Relaxed structures: La2PBr2

In La2PBr2, a fraction x of the P atoms was replaced by As. Every composition used one cell of 10 atoms with 2 of these sites, and the atoms and the lattice relaxed.

La2PBr2 (C2/m), relaxed in r2SCAN+D3(BJ) (our DFT code):
{"group": "C2/m", "cell": {"a": 7.357, "b": 4.254, "c": 10.064, "beta": 90.01}, "sites": [["Br", "4i", 0.167, 0.5, 0.3479], ["La", "4i", 0.1664, 0.5, 0.8373], ["P", "2a", 0, 0, 0]]}

La2PBr2 (C2/m), relaxed in rVV10 (our DFT code):
{"group": "C2/m", "cell": {"a": 7.419, "b": 4.289, "c": 10.0, "beta": 90.01}, "sites": [["Br", "4i", 0.1669, 0.5, 0.3531], ["La", "4i", 0.1664, 0.5, 0.8351], ["P", "2a", 0, 0, 0]]}

La2PBr2 (C2/m), relaxed in BEEF-vdW (VASP):
{"group": "C2/m", "cell": {"a": 7.42, "b": 4.292, "c": 10.45, "beta": 90.09}, "sites": [["Br", "4i", 0.1677, 0.5, 0.3371], ["La", "4i", 0.1659, 0.5, 0.8438], ["P", "2a", 0, 0, 0]]}

La2PBr2 (C2/m), relaxed in HSE06+D3(BJ) (our DFT code):
{"group": "C2/m", "cell": {"a": 7.247, "b": 4.193, "c": 9.839, "beta": 90.0}, "sites": [["Br", "4i", 0.1671, 0.5, 0.6461], ["La", "4i", 0.1663, 0.5, 0.1654], ["P", "2a", 0, 0, 0]]}

La2PBr2 (C2/m), relaxed in vdW-DF-cx (SIESTA):
{"group": "C2/m", "cell": {"a": 7.317, "b": 4.227, "c": 10.024, "beta": 90.01}, "sites": [["Br", "4i", 0.1667, 0.5, 0.3508], ["La", "4i", 0.1665, 0.5, 0.8365], ["P", "2a", 0, 0, 0]]}

La4AsPBr4 (C2/m), relaxed in rVV10 (our DFT code):
{"group": "C2/m", "cell": {"a": 21.331, "b": 4.326, "c": 7.49, "beta": 110.55}, "sites": [["As", "2a", 0, 0, 0], ["Br", "4i", 0.1757, 0.5, 0.3431], ["Br", "4i", 0.1783, 0, 0.8439], ["La", "4i", 0.0831, 0, 0.4215], ["La", "4i", 0.0847, 0.5, 0.913], ["P", "2d", 0, 0.5, 0.5]]}

La4AsPBr4 (C2/m), relaxed in BEEF-vdW (VASP):
{"group": "C2/m", "cell": {"a": 22.16, "b": 4.33, "c": 7.494, "beta": 109.33}, "sites": [["As", "2a", 0, 0, 0], ["Br", "4i", 0.1674, 0.5, 0.9963], ["Br", "4i", 0.1702, 0, 0.5009], ["La", "4i", 0.0784, 0, 0.7376], ["La", "4i", 0.0803, 0.5, 0.2501], ["P", "2d", 0, 0.5, 0.5]]}

La4AsPBr4 (C2/m), relaxed in HSE06+D3(BJ) (our DFT code):
{"group": "C2/m", "cell": {"a": 20.967, "b": 4.225, "c": 7.309, "beta": 110.4}, "sites": [["As", "2a", 0, 0, 0], ["Br", "4i", 0.1762, 0.5, 0.0087], ["Br", "4i", 0.1786, 0, 0.5126], ["La", "4i", 0.0832, 0, 0.745], ["La", "4i", 0.0847, 0.5, 0.256], ["P", "2d", 0, 0.5, 0.5]]}

La4AsPBr4 (C2/m), relaxed in vdW-DF-cx (SIESTA):
{"group": "C2/m", "cell": {"a": 21.337, "b": 4.259, "c": 7.38, "beta": 110.24}, "sites": [["As", "2a", 0, 0, 0], ["Br", "4i", 0.1746, 0.5, 0.0077], ["Br", "4i", 0.1771, 0, 0.5113], ["La", "4i", 0.0823, 0, 0.744], ["La", "4i", 0.0838, 0.5, 0.2554], ["P", "2d", 0, 0.5, 0.5]]}

La2AsBr2 (C2/m), relaxed in r2SCAN+D3(BJ) (our DFT code):
{"group": "C2/m", "cell": {"a": 7.474, "b": 4.321, "c": 10.043, "beta": 90.01}, "sites": [["As", "2a", 0, 0, 0], ["Br", "4i", 0.1669, 0.5, 0.3496], ["La", "4i", 0.1664, 0.5, 0.8322]]}

La2AsBr2 (C2/m), relaxed in rVV10 (our DFT code):
{"group": "C2/m", "cell": {"a": 7.552, "b": 4.364, "c": 9.972, "beta": 90.01}, "sites": [["As", "2a", 0, 0, 0], ["Br", "4i", 0.1668, 0.5, 0.3551], ["La", "4i", 0.1664, 0.5, 0.8291]]}

La2AsBr2 (C2/m), relaxed in vdW-DF-cx (SIESTA):
{"group": "C2/m", "cell": {"a": 7.44, "b": 4.297, "c": 9.979, "beta": 90.01}, "sites": [["As", "2a", 0, 0, 0], ["Br", "4i", 0.1667, 0.5, 0.353], ["La", "4i", 0.1665, 0.5, 0.8311]]}
